Relaxed structures: NbNi2Si2

In NbNi2Si2, every Nb atom was replaced by V, Mo, Ta or W. Each began in the structure of NbNi2Si2, and the atoms and the lattice relaxed within its symmetry.

NbNi2Si2 (I4/mmm), relaxed in PBEsol (our DFT code):
{"group": "I4/mmm", "cell": {"a": 3.575, "c": 9.907}, "sites": [["Nb", "2a", 0, 0, 0], ["Ni", "4d", 0, 0.5, 0.25], ["Si", "4e", 0, 0, 0.3842]]}

NbNi2Si2 (I4/mmm), relaxed in TM (VASP):
{"group": "I4/mmm", "cell": {"a": 3.574, "c": 9.921}, "sites": [["Nb", "2a", 0, 0, 0], ["Ni", "4d", 0, 0.5, 0.25], ["Si", "4e", 0, 0, 0.3848]]}

NbNi2Si2 (I4/mmm), relaxed in WC (SIESTA):
{"group": "I4/mmm", "cell": {"a": 3.587, "c": 9.95}, "sites": [["Nb", "2a", 0, 0, 0], ["Ni", "4d", 0, 0.5, 0.25], ["Si", "4e", 0, 0, 0.3847]]}

VNi2Si2 (I4/mmm), spin-polarized, relaxed in PBEsol (our DFT code):
{"group": "I4/mmm", "cell": {"a": 3.453, "c": 10.17}, "sites": [["Ni", "4d", 0, 0.5, 0.25], ["Si", "4e", 0, 0, 0.3892], ["V", "2a", 0, 0, 0]]}

VNi2Si2 (I4/mmm), spin-polarized, relaxed in TM (VASP):
{"group": "I4/mmm", "cell": {"a": 3.448, "c": 10.207}, "sites": [["Ni", "4d", 0, 0.5, 0.25], ["Si", "4e", 0, 0, 0.3901], ["V", "2a", 0, 0, 0]]}

VNi2Si2 (I4/mmm), spin-polarized, relaxed in WC (SIESTA):
{"group": "I4/mmm", "cell": {"a": 3.469, "c": 10.209}, "sites": [["Ni", "4d", 0, 0.5, 0.25], ["Si", "4e", 0, 0, 0.3895], ["V", "2a", 0, 0, 0]]}

MoNi2Si2 (I4/mmm), relaxed in PBEsol (our DFT code):
{"group": "I4/mmm", "cell": {"a": 3.444, "c": 10.304}, "sites": [["Mo", "2a", 0, 0, 0], ["Ni", "4d", 0, 0.5, 0.25], ["Si", "4e", 0, 0, 0.3876]]}

MoNi2Si2 (I4/mmm), relaxed in TM (VASP):
{"group": "I4/mmm", "cell": {"a": 3.446, "c": 10.306}, "sites": [["Mo", "2a", 0, 0, 0], ["Ni", "4d", 0, 0.5, 0.25], ["Si", "4e", 0, 0, 0.3881]]}

MoNi2Si2 (I4/mmm), relaxed in WC (SIESTA):
{"group": "I4/mmm", "cell": {"a": 3.461, "c": 10.347}, "sites": [["Mo", "2a", 0, 0, 0], ["Ni", "4d", 0, 0.5, 0.25], ["Si", "4e", 0, 0, 0.3878]]}

TaNi2Si2 (I4/mmm), relaxed in PBEsol (our DFT code):
{"group": "I4/mmm", "cell": {"a": 3.57, "c": 9.877}, "sites": [["Ni", "4d", 0, 0.5, 0.25], ["Si", "4e", 0, 0, 0.3845], ["Ta", "2a", 0, 0, 0]]}

TaNi2Si2 (I4/mmm), relaxed in TM (VASP):
{"group": "I4/mmm", "cell": {"a": 3.566, "c": 9.897}, "sites": [["Ni", "4d", 0, 0.5, 0.25], ["Si", "4e", 0, 0, 0.3852], ["Ta", "2a", 0, 0, 0]]}

TaNi2Si2 (I4/mmm), relaxed in WC (SIESTA):
{"group": "I4/mmm", "cell": {"a": 3.582, "c": 9.915}, "sites": [["Ni", "4d", 0, 0.5, 0.25], ["Si", "4e", 0, 0, 0.385], ["Ta", "2a", 0, 0, 0]]}

WNi2Si2 (I4/mmm), unstable to distortion according to a learned potential, relaxed in PBEsol (our DFT code):
{"group": "I4/mmm", "cell": {"a": 3.447, "c": 10.27}, "sites": [["Ni", "4d", 0, 0.5, 0.25], ["Si", "4e", 0, 0, 0.3876], ["W", "2a", 0, 0, 0]]}

WNi2Si2 (I4/mmm), unstable to distortion according to a learned potential, relaxed in TM (VASP):
{"group": "I4/mmm", "cell": {"a": 3.446, "c": 10.271}, "sites": [["Ni", "4d", 0, 0.5, 0.25], ["Si", "4e", 0, 0, 0.3881], ["W", "2a", 0, 0, 0]]}

WNi2Si2 (I4/mmm), unstable to distortion according to a learned potential, relaxed in WC (SIESTA):
{"group": "I4/mmm", "cell": {"a": 3.464, "c": 10.304}, "sites": [["Ni", "4d", 0, 0.5, 0.25], ["Si", "4e", 0, 0, 0.3877], ["W", "2a", 0, 0, 0]]}

WNi2Si2 (I4/mmm), held on the lattice of NbNi2Si2, relaxed in r2SCAN (our DFT code):
{"group": "I4/mmm", "cell": {"a": 3.588, "c": 9.917}, "sites": [["Ni", "4d", 0, 0.5, 0.25], ["Si", "4e", 0, 0, 0.3841], ["W", "2a", 0, 0, 0]]}

WNi2Si2 (I4/mmm), held on the lattice of NbNi2Si2, relaxed in PBEsol (our DFT code):
{"group": "I4/mmm", "cell": {"a": 3.575, "c": 9.907}, "sites": [["Ni", "4d", 0, 0.5, 0.25], ["Si", "4e", 0, 0, 0.3842], ["W", "2a", 0, 0, 0]]}

WNi2Si2 (I4/mmm), held on the lattice of NbNi2Si2, relaxed in TM (VASP):
{"group": "I4/mmm", "cell": {"a": 3.574, "c": 9.922}, "sites": [["Ni", "4d", 0, 0.5, 0.25], ["Si", "4e", 0, 0, 0.3849], ["W", "2a", 0, 0, 0]]}

WNi2Si2 (I4/mmm), held on the lattice of NbNi2Si2, relaxed in WC (SIESTA):
{"group": "I4/mmm", "cell": {"a": 3.587, "c": 9.95}, "sites": [["Ni", "4d", 0, 0.5, 0.25], ["Si", "4e", 0, 0, 0.3846], ["W", "2a", 0, 0, 0]]}
